Relaxed structures: Sc5GaN6

In Sc5GaN6, one Sc atom in 20 (site 2 of 3) was replaced by Ca or Mn. All runs used one cell of 48 atoms, in which the atoms and the lattice relaxed.

Sc5GaN6 (P4/mmm), relaxed in LAK (VASP):
{"group": "P4/mmm", "cell": {"a": 3.192, "c": 13.442}, "sites": [["Ga", "1c", 0.5, 0.5, 0], ["N", "1a", 0, 0, 0], ["N", "1d", 0.5, 0.5, 0.5], ["N", "2g", 0, 0, 0.331], ["N", "2h", 0.5, 0.5, 0.1606], ["Sc", "1b", 0, 0, 0.5], ["Sc", "2g", 0, 0, 0.1604], ["Sc", "2h", 0.5, 0.5, 0.3307]]}

Ca substituting for Sc (site 2 of 3) in Sc5GaN6 (P4/mmm), 1 in 20, relaxed in PBEsol (VASP):
{"group": "I4mm", "cell": {"a": 6.316, "c": 26.656}, "sites": [["Ca", "2a", 0, 0, 0.4147], ["Ga", "2a", 0, 0, 0.2498], ["Ga", "2a", 0, 0, 0.7498], ["Ga", "4b", 0, 0.5, 0.25], ["N", "2a", 0, 0, 0.0018], ["N", "2a", 0, 0, 0.1702], ["N", "2a", 0, 0, 0.3256], ["N", "2a", 0, 0, 0.5041], ["N", "2a", 0, 0, 0.6684], ["N", "2a", 0, 0, 0.8301], ["N", "4b", 0, 0.5, 0.0004], ["N", "4b", 0, 0.5, 0.169], ["N", "4b", 0, 0.5, 0.3309], ["N", "8c", 0.2414, 0.2414, 0.9157], ["N", "8c", 0.2461, 0.2461, 0.7496], ["N", "8c", 0.2491, 0.2491, 0.085], ["Sc", "2a", 0, 0, 0.0844], ["Sc", "2a", 0, 0, 0.5847], ["Sc", "2a", 0, 0, 0.9155], ["Sc", "4b", 0, 0.5, 0.0846], ["Sc", "4b", 0, 0.5, 0.4155], ["Sc", "8c", 0.249, 0.249, 0.8301], ["Sc", "8c", 0.2495, 0.2495, 0.6696], ["Sc", "8c", 0.25, 0.25, 0.0001]]}
